Relaxed structures: TiMo

In TiMo, every Ti atom was replaced by Zr, Ta or W. Each began in the structure of TiMo, and the atoms and the lattice relaxed within its symmetry.

TiMo (Pm-3m), relaxed in optB88-vdW (VASP):
{"group": "Pm-3m", "cell": {"a": 3.156}, "sites": [["Mo", "1a", 0, 0, 0], ["Ti", "1b", 0.5, 0.5, 0.5]]}

ZrMo (Pm-3m), relaxed in PBEsol (our DFT code):
{"group": "Pm-3m", "cell": {"a": 3.299}, "sites": [["Mo", "1a", 0, 0, 0], ["Zr", "1b", 0.5, 0.5, 0.5]]}

ZrMo (Pm-3m), relaxed in optB88-vdW (VASP):
{"group": "Pm-3m", "cell": {"a": 3.335}, "sites": [["Mo", "1a", 0, 0, 0], ["Zr", "1b", 0.5, 0.5, 0.5]]}

ZrMo (Pm-3m), relaxed in r2SCAN (our DFT code):
{"group": "Pm-3m", "cell": {"a": 3.333}, "sites": [["Mo", "1a", 0, 0, 0], ["Zr", "1b", 0.5, 0.5, 0.5]]}

ZrMo (Pm-3m), relaxed in PBE (CP2K):
{"group": "Pm-3m", "cell": {"a": 3.339}, "sites": [["Mo", "1a", 0, 0, 0], ["Zr", "1b", 0.5, 0.5, 0.5]]}

TaMo (Pm-3m), relaxed in optB88-vdW (VASP):
{"group": "Pm-3m", "cell": {"a": 3.226}, "sites": [["Mo", "1a", 0, 0, 0], ["Ta", "1b", 0.5, 0.5, 0.5]]}

WMo (Pm-3m), relaxed in optB88-vdW (VASP):
{"group": "Pm-3m", "cell": {"a": 3.168}, "sites": [["Mo", "1a", 0, 0, 0], ["W", "1b", 0.5, 0.5, 0.5]]}

ZrMo (Pm-3m), held on the lattice of TiMo, relaxed in PBEsol (our DFT code):
{"group": "Pm-3m", "cell": {"a": 3.127}, "sites": [["Mo", "1a", 0, 0, 0], ["Zr", "1b", 0.5, 0.5, 0.5]]}

ZrMo (Pm-3m), held on the lattice of TiMo, relaxed in optB88-vdW (VASP):
{"group": "Pm-3m", "cell": {"a": 3.156}, "sites": [["Mo", "1a", 0, 0, 0], ["Zr", "1b", 0.5, 0.5, 0.5]]}

ZrMo (Pm-3m), held on the lattice of TiMo, relaxed in r2SCAN (our DFT code):
{"group": "Pm-3m", "cell": {"a": 3.154}, "sites": [["Mo", "1a", 0, 0, 0], ["Zr", "1b", 0.5, 0.5, 0.5]]}

ZrMo (Pm-3m), held on the lattice of TiMo, relaxed in PBE (CP2K):
{"group": "Pm-3m", "cell": {"a": 3.166}, "sites": [["Mo", "1a", 0, 0, 0], ["Zr", "1b", 0.5, 0.5, 0.5]]}
